Relaxed structures: MgAg2

In MgAg2, one Mg atom in 9 was replaced by Li or Cu. All runs used one cell of 27 atoms, in which the atoms and the lattice relaxed.

MgAg2 (Immm), relaxed in LDA (VASP):
{"group": "Immm", "cell": {"a": 3.074, "b": 3.658, "c": 8.842}, "sites": [["Ag", "4i", 0, 0, 0.1653], ["Mg", "2c", 0, 0, 0.5]]}

Li substituting for Mg in MgAg2 (Immm), 1 in 9, relaxed in LDA (VASP):
{"group": "Immm", "cell": {"a": 8.71, "b": 9.477, "c": 10.773}, "sites": [["Ag", "4e", 0.164, 0, 0], ["Ag", "8m", 0.1667, 0, 0.358], ["Ag", "8n", 0.1656, 0.3042, 0], ["Ag", "16o", 0.1657, 0.3484, 0.3232], ["Li", "2b", 0, 0.5, 0.5], ["Mg", "4h", 0, 0.1919, 0.5], ["Mg", "4j", 0, 0.5, 0.1451], ["Mg", "8l", 0, 0.1595, 0.1813]]}

Cu substituting for Mg in MgAg2 (Immm), 1 in 9, relaxed in LDA (VASP):
{"group": "Immm", "cell": {"a": 8.601, "b": 8.785, "c": 11.644}, "sites": [["Ag", "4e", 0.1692, 0, 0], ["Ag", "8m", 0.165, 0, 0.3352], ["Ag", "8n", 0.166, 0.3321, 0], ["Ag", "16o", 0.1644, 0.3368, 0.3341], ["Cu", "2b", 0, 0.5, 0.5], ["Mg", "4h", 0, 0.1778, 0.5], ["Mg", "4j", 0, 0.5, 0.165], ["Mg", "8l", 0, 0.1664, 0.1674]]}
